Crystal record: Lu3Co6Ni2Ga (P63/mmc)

The starting structure is that of Lu3Ni8Al (P63/mmc), with the Ni on one of its sites replaced by Co, and Al replaced by Ga.

VASP relaxed the atoms and the lattice in PBE, with PBE PAW potentials (Co, Ni_pv, Ga_d, Lu_3), a 520 eV cutoff, Gaussian smearing of 0.1 eV and 6×6×2 k-points along the computed cell's own vectors. The spins are collinear and spin–orbit coupling is left out, so no moment has an orbital part. An atom's moment is the part within a sphere round it, so the atoms' moments needn't add up to the cell's. In a test, such moments on V to Ni lay typically 0.2 to 0.4 μB from measured ordered moments. In a test, a search of spin orders like the one below ended with antiparallel spins for three in four known antiferromagnets, and with parallel ones for seven in eight ferromagnets.

Computing times, on virtual CPUs of a shared Intel Xeon server
Method | k-points | Work | Runs | Total CPU time
PBE (VASP) | 6×6×2 | 1 cell of 24 atoms, relaxed | 4 | 13 h
A total includes any relaxation, mostly from another method's geometry, and further runs for band edges, spin states, other properties or references, whose cells and meshes can differ.

The PBE formation energy is against the pure elements, each relaxed by the same method, and has no fitted corrections. In a test on known compounds, such values lay typically 0.05 eV per atom from measured enthalpies, and over 0.18 in one case of ten. It doesn't show whether the crystal is stable against other compounds.

Net spin moment of the 24-atom cell: PBE gives 13.65 μB
Formation energy: PBE gives −0.335 eV/atom
Volume: PBE gives 14.27 Å³ per atom

In PBE the state given has parallel spins, and no gap or one of under 0.1 eV. Its spins started with sizes of 2.5 μB on Co and 1.5 μB on Ni. The crystal was first relaxed from a start with parallel spins, and two other patterns of signs were then tried at that geometry. The first state is the one given. The nearest other had antiparallel spins that cancel, and lay 10 meV per atom of Co above it. An order that wasn't tried may lie lower. The relaxation kept the symmetry of the atoms and their starting spins. Any distortions of under 0.02 Å were then averaged out.

The crystal is hexagonal (P63/mmc). Its 24-atom cell in fractional coordinates:
a, b, c = 4.932, 4.932, 16.254 Å; α, β, γ = 90°, 90°, 120°
Co 0.8332 0.6665 0.8743
Co 0.3335 0.1668 0.8743
Co 0.8332 0.1668 0.8743
Co 0.1668 0.3335 0.1257
Co 0.6665 0.8332 0.1257
Co 0.1668 0.8332 0.1257
Co 0.1668 0.3335 0.3743
Co 0.6665 0.8332 0.3743
Co 0.1668 0.8332 0.3743
Co 0.8332 0.6665 0.6257
Co 0.3335 0.1668 0.6257
Co 0.8332 0.1668 0.6257
Ni 0 0 0.75
Ni 0 0 0.25
Ni 0 0 0
Ni 0 0 0.5
Ga 0.6667 0.3333 0.75
Ga 0.3333 0.6667 0.25
Lu 0.6667 0.3333 0.4583
Lu 0.3333 0.6667 0.5417
Lu 0.3333 0.6667 0.9583
Lu 0.6667 0.3333 0.0417
Lu 0.6667 0.3333 0.25
Lu 0.3333 0.6667 0.75

Spin moments in μB, in the same order of atoms:
PBE: 1.19 1.19 1.19 1.19 1.19 1.19 1.19 1.19 1.19 1.19 1.19 1.19 0.34 0.34 0.29 0.29 −0.03 −0.03 −0.23 −0.23 −0.23 −0.23 −0.19 −0.19